Relaxed structures: GeSi4C5

A uniaxial stress strained GeSi4C5 along [110]. Positive strain is tensile. Indices refer to the conventional cell of the ordered crystal (I-4). On the cubic axes of the simpler crystal in which Si and Ge aren't told apart, [110] is of the type <210>. The atoms and the rest of the lattice relaxed, so that the only stress is the imposed one.

GeSi4C5 (I-4), -1% uniaxial strain along [110], relaxed in PBEsol (GPAW):
{"group": "C2", "cell": {"a": 9.753, "b": 4.422, "c": 6.921, "beta": 134.57}, "sites": [["C", "2b", 0, 0.2497, 0.5], ["C", "4c", 0.1042, 0.7603, 0.3108], ["C", "4c", 0.2065, 0.239, 0.1022], ["Ge", "2a", 0, 0.5005, 0], ["Si", "4c", 0.0995, 0.9996, 0.7976], ["Si", "4c", 0.1982, 0.501, 0.5988]]}

GeSi4C5 (I-4), -2% uniaxial strain along [110], relaxed in PBEsol (GPAW):
{"group": "C2", "cell": {"a": 9.655, "b": 4.437, "c": 6.875, "beta": 134.12}, "sites": [["C", "2b", 0, 0.2494, 0.5], ["C", "4c", 0.1042, 0.7598, 0.3109], ["C", "4c", 0.2064, 0.2387, 0.1021], ["Ge", "2a", 0, 0.5011, 0], ["Si", "4c", 0.0995, 0.9999, 0.7976], ["Si", "4c", 0.1981, 0.5013, 0.5988]]}

GeSi4C5 (I-4), -3% uniaxial strain along [110], relaxed in PBEsol (GPAW):
{"group": "C2", "cell": {"a": 9.556, "b": 4.451, "c": 6.828, "beta": 133.63}, "sites": [["C", "2b", 0, 0.2491, 0.5], ["C", "4c", 0.1042, 0.7594, 0.3109], ["C", "4c", 0.2064, 0.2384, 0.1019], ["Ge", "2a", 0, 0.5016, 0], ["Si", "4c", 0.0995, 0.0002, 0.7976], ["Si", "4c", 0.1981, 0.5016, 0.5988]]}

GeSi4C5 (I-4), -3% uniaxial strain along [110], other dimensions held, relaxed in PBEsol (GPAW):
{"group": "C2", "cell": {"a": 9.556, "b": 4.408, "c": 6.862, "beta": 134.13}, "sites": [["C", "2b", 0, 0.2486, 0.5], ["C", "4c", 0.1043, 0.7591, 0.311], ["C", "4c", 0.2064, 0.238, 0.102], ["Ge", "2a", 0, 0.5021, 0], ["Si", "4c", 0.0995, 0.0006, 0.7976], ["Si", "4c", 0.1981, 0.5019, 0.5988]]}
